Relaxed structures: Ca2MgNi2

In Ca2MgNi2, one Mg atom in 7 was replaced by Mn, Cu or Zn. All runs used one cell of 35 atoms, in which the atoms and the lattice relaxed.

Ca2MgNi2 (C2/m), relaxed in PBEsol:
{"group": "C2/m", "cell": {"a": 6.963, "b": 8.71, "c": 4.16, "beta": 126.63}, "sites": [["Ca", "4g", 0, 0.2977, 0], ["Mg", "2c", 0, 0, 0.5], ["Ni", "4i", 0.2098, 0.5, 0.7097]]}

Ca2MgNi2 (C2/m), relaxed in r2SCAN:
{"group": "C2/m", "cell": {"a": 7.027, "b": 8.834, "c": 4.178, "beta": 126.41}, "sites": [["Ca", "4g", 0, 0.2978, 0], ["Mg", "2c", 0, 0, 0.5], ["Ni", "4i", 0.2073, 0.5, 0.7071]]}

Mn substituting for Mg in Ca2MgNi2 (C2/m), 1 in 7, spin-polarized, relaxed in PBEsol:
{"group": "C2/m", "cell": {"a": 17.08, "b": 8.748, "c": 9.964, "beta": 109.74}, "sites": [["Ca", "4g", 0, 0.2976, 0], ["Ca", "8j", 0.0699, 0.2027, 0.7113], ["Ca", "8j", 0.1405, 0.2991, 0.4313], ["Ca", "8j", 0.2153, 0.2018, 0.1445], ["Mg", "4i", 0.0736, 0, 0.217], ["Mg", "4i", 0.1439, 0.5, 0.9345], ["Mg", "4i", 0.2164, 0, 0.6428], ["Mn", "2d", 0, 0.5, 0.5], ["Ni", "4i", 0.0052, 0.5, 0.2583], ["Ni", "4i", 0.0609, 0, 0.4712], ["Ni", "4i", 0.0806, 0, 0.9591], ["Ni", "4i", 0.1262, 0.5, 0.1883], ["Ni", "4i", 0.142, 0.5, 0.6688], ["Ni", "4i", 0.2009, 0, 0.8983], ["Ni", "4i", 0.231, 0, 0.386]]}

Mn substituting for Mg in Ca2MgNi2 (C2/m), 1 in 7, spin-polarized, relaxed in r2SCAN:
{"group": "C2/m", "cell": {"a": 17.324, "b": 8.858, "c": 10.049, "beta": 110.11}, "sites": [["Ca", "4g", 0, 0.2977, 0], ["Ca", "8j", 0.0704, 0.2028, 0.7125], ["Ca", "8j", 0.1412, 0.2988, 0.4307], ["Ca", "8j", 0.215, 0.2017, 0.1442], ["Mg", "4i", 0.0731, 0, 0.2164], ["Mg", "4i", 0.1438, 0.5, 0.9336], ["Mg", "4i", 0.2158, 0, 0.6428], ["Mn", "2d", 0, 0.5, 0.5], ["Ni", "4i", 0.0071, 0.5, 0.2547], ["Ni", "4i", 0.0599, 0, 0.4713], ["Ni", "4i", 0.0819, 0, 0.9587], ["Ni", "4i", 0.1265, 0.5, 0.1883], ["Ni", "4i", 0.1453, 0.5, 0.6695], ["Ni", "4i", 0.2006, 0, 0.8987], ["Ni", "4i", 0.2308, 0, 0.386]]}

Cu substituting for Mg in Ca2MgNi2 (C2/m), 1 in 7, relaxed in PBEsol:
{"group": "C2/m", "cell": {"a": 17.003, "b": 8.691, "c": 9.973, "beta": 109.37}, "sites": [["Ca", "4g", 0, 0.2983, 0], ["Ca", "8j", 0.0696, 0.2051, 0.7107], ["Ca", "8j", 0.1388, 0.3018, 0.4329], ["Ca", "8j", 0.2154, 0.2019, 0.1454], ["Cu", "2d", 0, 0.5, 0.5], ["Mg", "4i", 0.0735, 0, 0.2177], ["Mg", "4i", 0.1448, 0.5, 0.9362], ["Mg", "4i", 0.2164, 0, 0.642], ["Ni", "4i", 0.0034, 0.5, 0.2548], ["Ni", "4i", 0.0611, 0, 0.4713], ["Ni", "4i", 0.0798, 0, 0.9591], ["Ni", "4i", 0.1262, 0.5, 0.189], ["Ni", "4i", 0.143, 0.5, 0.6728], ["Ni", "4i", 0.2001, 0, 0.8968], ["Ni", "4i", 0.2303, 0, 0.3855]]}

Cu substituting for Mg in Ca2MgNi2 (C2/m), 1 in 7, relaxed in r2SCAN:
{"group": "C2/m", "cell": {"a": 17.185, "b": 8.813, "c": 10.039, "beta": 109.66}, "sites": [["Ca", "4g", 0, 0.2984, 0], ["Ca", "8j", 0.0697, 0.2052, 0.7112], ["Ca", "8j", 0.1389, 0.3018, 0.4329], ["Ca", "8j", 0.2155, 0.2016, 0.1456], ["Cu", "2d", 0, 0.5, 0.5], ["Mg", "4i", 0.0735, 0, 0.2177], ["Mg", "4i", 0.145, 0.5, 0.937], ["Mg", "4i", 0.2163, 0, 0.6418], ["Ni", "4i", 0.0033, 0.5, 0.2548], ["Ni", "4i", 0.0603, 0, 0.4716], ["Ni", "4i", 0.0806, 0, 0.9587], ["Ni", "4i", 0.1252, 0.5, 0.19], ["Ni", "4i", 0.1429, 0.5, 0.6728], ["Ni", "4i", 0.1993, 0, 0.8969], ["Ni", "4i", 0.2314, 0, 0.3851]]}

Zn substituting for Mg in Ca2MgNi2 (C2/m), 1 in 7, relaxed in PBEsol:
{"group": "C2/m", "cell": {"a": 17.098, "b": 8.705, "c": 9.975, "beta": 109.7}, "sites": [["Ca", "4g", 0, 0.298, 0], ["Ca", "8j", 0.0702, 0.2041, 0.7115], ["Ca", "8j", 0.1406, 0.2996, 0.431], ["Ca", "8j", 0.2151, 0.2019, 0.1443], ["Mg", "4i", 0.0729, 0, 0.2162], ["Mg", "4i", 0.1437, 0.5, 0.9328], ["Mg", "4i", 0.2158, 0, 0.6423], ["Ni", "4i", 0.0067, 0.5, 0.2552], ["Ni", "4i", 0.0607, 0, 0.4707], ["Ni", "4i", 0.0812, 0, 0.9588], ["Ni", "4i", 0.1275, 0.5, 0.1876], ["Ni", "4i", 0.1449, 0.5, 0.6694], ["Ni", "4i", 0.2014, 0, 0.8974], ["Ni", "4i", 0.2296, 0, 0.3859], ["Zn", "2d", 0, 0.5, 0.5]]}

Zn substituting for Mg in Ca2MgNi2 (C2/m), 1 in 7, relaxed in r2SCAN:
{"group": "C2/m", "cell": {"a": 17.29, "b": 8.825, "c": 10.042, "beta": 110.01}, "sites": [["Ca", "4g", 0, 0.2981, 0], ["Ca", "8j", 0.0703, 0.2042, 0.7119], ["Ca", "8j", 0.1406, 0.2997, 0.4311], ["Ca", "8j", 0.2152, 0.2016, 0.1445], ["Mg", "4i", 0.0729, 0, 0.2164], ["Mg", "4i", 0.1439, 0.5, 0.9336], ["Mg", "4i", 0.2158, 0, 0.6423], ["Ni", "4i", 0.0067, 0.5, 0.2552], ["Ni", "4i", 0.0599, 0, 0.4711], ["Ni", "4i", 0.0819, 0, 0.9584], ["Ni", "4i", 0.1264, 0.5, 0.1887], ["Ni", "4i", 0.1449, 0.5, 0.6693], ["Ni", "4i", 0.2005, 0, 0.8977], ["Ni", "4i", 0.2307, 0, 0.3856], ["Zn", "2d", 0, 0.5, 0.5]]}
